Orthorhombic Eu2Ag11Cu from first principles

The starting structure is that of Ce2AuCu11 (Pmc21), with Ce replaced by Eu, Au replaced by Cu, and Cu replaced by Ag.

Method
VASP relaxed the atoms and the lattice in PBE+U, with PBE PAW potentials (Cu, Ag, Eu), a 520 eV cutoff, Gaussian smearing of 0.1 eV, U = 6 eV on Eu f and 5×3×3 k-points along the computed cell's own vectors. The spins are collinear and spin–orbit coupling is left out, so no moment has an orbital part. An atom's moment is the part within a sphere round it, so the atoms' moments needn't add up to the cell's. In a test, a search of spin orders like the one below ended with antiparallel spins for three in four known antiferromagnets, and with parallel ones for seven in eight ferromagnets.

Computing times, on virtual CPUs of a shared Intel Xeon server
Method | k-points | Work | Runs | Total CPU time
PBE+U (VASP) | 5×3×3 | 1 cell of 28 atoms, relaxed | 6 | 75 h
A total includes any relaxation, mostly from another method's geometry, and further runs for band edges, spin states, other properties or references, whose cells and meshes can differ.

The PBE+U formation energy is against the pure elements, each relaxed by the same method, and has no fitted corrections. In a test on known compounds, such values lay typically 0.05 eV per atom from measured enthalpies, and over 0.18 in one case of ten. It doesn't show whether the crystal is stable against other compounds.

Structure
The crystal is orthorhombic (Pmc21). Its 28-atom cell in extended XYZ format, in Å:
28
Lattice="5.7306 0 0 0 11.2577 0 0 0 9.0626" pbc="T T T"
Cu 2.865 10.115 3.083
Cu 2.865 1.142 7.614
Ag 2.865 5.769 6.209
Ag 2.865 5.488 1.678
Ag 0 11.08 2.844
Ag 0 0.178 7.375
Ag 2.865 3.725 8.451
Ag 2.865 7.533 3.92
Ag 0 1.832 0.616
Ag 0 9.425 5.147
Ag 4.231 10.668 0.538
Ag 1.499 0.59 5.069
Ag 1.395 6.275 8.514
Ag 4.335 4.982 3.983
Ag 4.335 6.275 8.514
Ag 1.395 4.982 3.983
Ag 1.499 10.668 0.538
Ag 4.231 0.59 5.069
Ag 2.865 2.986 5.543
Ag 2.865 8.271 1.012
Ag 0 2.582 3.592
Ag 0 8.676 8.123
Ag 0 6.76 5.909
Ag 0 4.498 1.377
Eu 2.865 2.056 2.206
Eu 2.865 9.202 6.737
Eu 0 3.523 6.881
Eu 0 7.734 2.349

Spin moments in μB, in the same order of atoms:
PBE+U: 0.00 0.00 0.00 0.00 0.00 0.00 0.00 0.00 0.00 0.00 0.00 0.00 0.00 0.00 0.00 0.00 0.00 0.00 0.00 0.00 0.00 0.00 0.00 0.00 6.74 −6.74 6.74 −6.74

Results
Property | Method and value
Net spin moment of the 28-atom cell | PBE+U gives 0.00 μB
Formation energy | PBE+U gives −0.108 eV/atom
Volume | PBE+U gives 20.88 Å³ per atom

In PBE+U the state given has antiparallel spins that cancel, and no gap or one of under 0.1 eV. Its spins started with sizes of 7 μB on Eu. The crystal was first relaxed from a start with parallel spins, and two other patterns of signs were then tried at that geometry. The lower lay 1 meV per atom of Eu below the first state, so it was relaxed in its turn and is the one given. The first had parallel spins, with a net moment of 28.45 μB for this cell. So small a difference leaves the true order open. The relaxation kept the symmetry of the atoms and their starting spins. Any distortions of under 0.02 Å were then averaged out.